Relaxed structures: ZrPtSi

Films of ZrPtSi with (001) faces were cut to different thicknesses. Each has the bulk's composition, and bare surfaces. The in-plane lattice was held at the bulk's, and all atoms relaxed.

The (001) surface of ZrPtSi (Pnma), 3.8 Å film, relaxed in PBE (Quantum ESPRESSO):
6
Lattice="6.6477 0 0 0 3.9213 0 0 0 15.7078" pbc="T T F"
Zr 3.13 0.98 6.745
Si 5.19 2.941 6.769
Pt 0.986 2.941 7.73
Pt 5.662 0.98 7.978
Si 1.458 0.98 8.938
Zr 3.518 2.941 8.963

The (001) surface of ZrPtSi (Pnma), 7.6 Å film, relaxed in PBE (Quantum ESPRESSO):
12
Lattice="6.6477 0 0 0 3.9213 0 0 0 19.5127" pbc="T T F"
Zr 3.164 0.98 6.662
Si 5.239 2.941 6.837
Pt 1.03 2.941 7.403
Pt 5.603 0.98 8.357
Si 1.461 0.98 8.81
Zr 3.446 2.941 9.157
Zr 0.122 2.941 10.356
Si 4.785 0.98 10.703
Pt 2.279 0.98 11.156
Pt 4.354 2.941 12.109
Si 1.915 2.941 12.676
Zr 6.488 0.98 12.851

The (001) surface of ZrPtSi (Pnma), 11.4 Å film, relaxed in PBE (Quantum ESPRESSO):
18
Lattice="6.6477 0 0 0 3.9213 0 0 0 23.3177" pbc="T T F"
Zr 3.18 0.98 6.64
Si 5.252 2.941 6.822
Pt 1.057 2.941 7.419
Pt 5.62 0.98 8.335
Si 1.504 0.98 8.79
Zr 3.519 2.941 9.199
Zr 0.132 2.941 10.342
Si 4.893 0.98 10.721
Pt 2.368 0.98 11.143
Pt 4.28 2.941 12.175
Si 1.755 2.941 12.597
Zr 6.516 0.98 12.975
Zr 3.128 0.98 14.119
Si 5.144 2.941 14.527
Pt 1.028 2.941 14.982
Pt 5.591 0.98 15.899
Si 1.395 0.98 16.496
Zr 3.467 2.941 16.677

The (001) surface of ZrPtSi (Pnma), 15.2 Å film, relaxed in PBE (Quantum ESPRESSO):
24
Lattice="6.6477 0 0 0 3.9213 0 0 0 27.1226" pbc="T T F"
Zr 3.174 0.98 6.64
Si 5.223 2.941 6.828
Pt 1.033 2.941 7.428
Pt 5.622 0.98 8.347
Si 1.501 0.98 8.791
Zr 3.504 2.941 9.202
Zr 0.124 2.941 10.33
Si 4.885 0.98 10.722
Pt 2.34 0.98 11.145
Pt 4.272 2.941 12.149
Si 1.74 2.941 12.583
Zr 6.468 0.98 13.008
Zr 3.144 0.98 14.115
Si 5.063 2.941 14.539
Pt 0.948 2.941 14.974
Pt 5.664 0.98 15.977
Si 1.561 0.98 16.401
Zr 3.448 2.941 16.792
Zr 0.181 2.941 17.92
Si 4.824 0.98 18.331
Pt 2.298 0.98 18.776
Pt 4.357 2.941 19.694
Si 1.899 2.941 20.294
Zr 6.498 0.98 20.482
